Relaxed structures: Cu2SnS3

Biaxial strain was applied to Cu2SnS3 in the (001) plane. Positive strain is tensile. The atoms and the rest of the lattice relaxed, so that the only stress is the imposed one.

Cu2SnS3 (Cc), relaxed in LDA (CP2K):
{"group": "Cc", "cell": {"a": 6.529, "b": 11.313, "c": 6.558, "beta": 109.63}, "sites": [["Cu", "4a", 0.0117, 0.2514, 0.5132], ["Cu", "4a", 0.0223, 0.4184, 0.0133], ["S", "4a", 0.1122, 0.4152, 0.3765], ["S", "4a", 0.1469, 0.2624, 0.876], ["S", "4a", 0.1536, 0.0924, 0.3974], ["Sn", "4a", 0.0007, 0.0928, 0.9946]]}

Cu2SnS3 (Cc), -2% biaxial strain in the (001) plane, relaxed in PBEsol (GPAW):
{"group": "Cc", "cell": {"a": 6.473, "b": 11.206, "c": 6.715, "beta": 108.98}, "sites": [["Cu", "4a", 0.4755, 0.0817, 0.4819], ["Cu", "4a", 0.4869, 0.2484, 0.9822], ["S", "4a", 0.3475, 0.4073, 0.1068], ["S", "4a", 0.3539, 0.2373, 0.6283], ["S", "4a", 0.3905, 0.0847, 0.1278], ["Sn", "4a", 0.4984, 0.4076, 0.502]]}

Cu2SnS3 (Cc), -2% biaxial strain in the (001) plane, relaxed in LDA (CP2K):
{"group": "Cc", "cell": {"a": 6.398, "b": 11.086, "c": 6.637, "beta": 108.91}, "sites": [["Cu", "4a", 0.4755, 0.0818, 0.482], ["Cu", "4a", 0.4873, 0.2484, 0.9822], ["S", "4a", 0.3469, 0.4068, 0.1064], ["S", "4a", 0.354, 0.2374, 0.6282], ["S", "4a", 0.3905, 0.0847, 0.1276], ["Sn", "4a", 0.4986, 0.4077, 0.5027]]}

Cu2SnS3 (Cc), -1% biaxial strain in the (001) plane, relaxed in PBEsol (GPAW):
{"group": "Cc", "cell": {"a": 6.539, "b": 11.321, "c": 6.672, "beta": 109.34}, "sites": [["Cu", "4a", 0.477, 0.0816, 0.4848], ["Cu", "4a", 0.4874, 0.2484, 0.9845], ["S", "4a", 0.3473, 0.4077, 0.1046], ["S", "4a", 0.3534, 0.2375, 0.6259], ["S", "4a", 0.3889, 0.0847, 0.1259], ["Sn", "4a", 0.4987, 0.4074, 0.5033]]}

Cu2SnS3 (Cc), -1% biaxial strain in the (001) plane, relaxed in LDA (CP2K):
{"group": "Cc", "cell": {"a": 6.463, "b": 11.199, "c": 6.596, "beta": 109.28}, "sites": [["Cu", "4a", 0.0122, 0.2515, 0.5155], ["Cu", "4a", 0.0233, 0.4183, 0.0155], ["S", "4a", 0.1109, 0.4152, 0.3744], ["S", "4a", 0.1465, 0.2625, 0.874], ["S", "4a", 0.1533, 0.0927, 0.3956], ["Sn", "4a", 0.0011, 0.0925, 0.996]]}

Cu2SnS3 (Cc), +1% biaxial strain in the (001) plane, relaxed in PBEsol (GPAW):
{"group": "Cc", "cell": {"a": 6.671, "b": 11.55, "c": 6.593, "beta": 110.06}, "sites": [["Cu", "4a", 0.479, 0.0814, 0.4893], ["Cu", "4a", 0.4884, 0.2486, 0.9891], ["S", "4a", 0.3469, 0.4085, 0.101], ["S", "4a", 0.3525, 0.2378, 0.6215], ["S", "4a", 0.3862, 0.0848, 0.1216], ["Sn", "4a", 0.4996, 0.407, 0.5064]]}

Cu2SnS3 (Cc), +1% biaxial strain in the (001) plane, relaxed in LDA (CP2K):
{"group": "Cc", "cell": {"a": 6.594, "b": 11.426, "c": 6.523, "beta": 109.98}, "sites": [["Cu", "4a", 0.4786, 0.0815, 0.4889], ["Cu", "4a", 0.4888, 0.2486, 0.989], ["S", "4a", 0.3462, 0.408, 0.1009], ["S", "4a", 0.3527, 0.2378, 0.622], ["S", "4a", 0.3867, 0.0848, 0.1217], ["Sn", "4a", 0.4997, 0.407, 0.5066]]}

Cu2SnS3 (Cc), +2% biaxial strain in the (001) plane, relaxed in PBEsol (GPAW):
{"group": "Cc", "cell": {"a": 6.737, "b": 11.664, "c": 6.556, "beta": 110.41}, "sites": [["Cu", "4a", 0.0112, 0.2515, 0.5091], ["Cu", "4a", 0.0203, 0.4187, 0.0087], ["S", "4a", 0.1149, 0.4151, 0.3803], ["S", "4a", 0.1479, 0.262, 0.8806], ["S", "4a", 0.1532, 0.0911, 0.4004], ["Sn", "4a", 0.4998, 0.4068, 0.4919]]}

Cu2SnS3 (Cc), +2% biaxial strain in the (001) plane, relaxed in r2SCAN (VASP):
{"group": "Cc", "cell": {"a": 6.777, "b": 11.734, "c": 6.598, "beta": 110.34}, "sites": [["Cu", "4a", 0.4792, 0.0819, 0.4912], ["Cu", "4a", 0.4888, 0.2472, 0.9903], ["S", "4a", 0.3495, 0.4104, 0.1022], ["S", "4a", 0.3533, 0.2402, 0.6186], ["S", "4a", 0.3816, 0.0844, 0.119], ["Sn", "4a", 0.0004, 0.093, 0.0076]]}

Cu2SnS3 (Cc), +2% biaxial strain in the (001) plane, relaxed in LDA (CP2K):
{"group": "Cc", "cell": {"a": 6.659, "b": 11.539, "c": 6.489, "beta": 110.32}, "sites": [["Cu", "4a", 0.0108, 0.2514, 0.5092], ["Cu", "4a", 0.0207, 0.4186, 0.0092], ["S", "4a", 0.1144, 0.4151, 0.3801], ["S", "4a", 0.1477, 0.262, 0.8799], ["S", "4a", 0.154, 0.0917, 0.4005], ["Sn", "4a", 0.4998, 0.4068, 0.492]]}

Cu2SnS3 (Cc), +2% biaxial strain in the (001) plane, other dimensions held, relaxed in PBEsol (GPAW):
{"group": "Cc", "cell": {"a": 6.737, "b": 11.664, "c": 6.646, "beta": 110.07}, "sites": [["Cu", "4a", 0.0111, 0.2523, 0.5107], ["Cu", "4a", 0.021, 0.4185, 0.0103], ["S", "4a", 0.1151, 0.4154, 0.3785], ["S", "4a", 0.1469, 0.2614, 0.8786], ["S", "4a", 0.1526, 0.0916, 0.3988], ["Sn", "4a", 0.0007, 0.0928, 0.994]]}

Cu2SnS3 (Cc), +2% biaxial strain in the (001) plane, other dimensions held, relaxed in LDA (CP2K):
{"group": "Cc", "cell": {"a": 6.659, "b": 11.539, "c": 6.573, "beta": 109.99}, "sites": [["Cu", "4a", 0.0108, 0.2523, 0.5108], ["Cu", "4a", 0.0213, 0.4183, 0.0107], ["S", "4a", 0.1144, 0.4154, 0.3784], ["S", "4a", 0.1468, 0.2616, 0.8782], ["S", "4a", 0.1534, 0.0923, 0.3992], ["Sn", "4a", 0.0005, 0.0928, 0.9938]]}
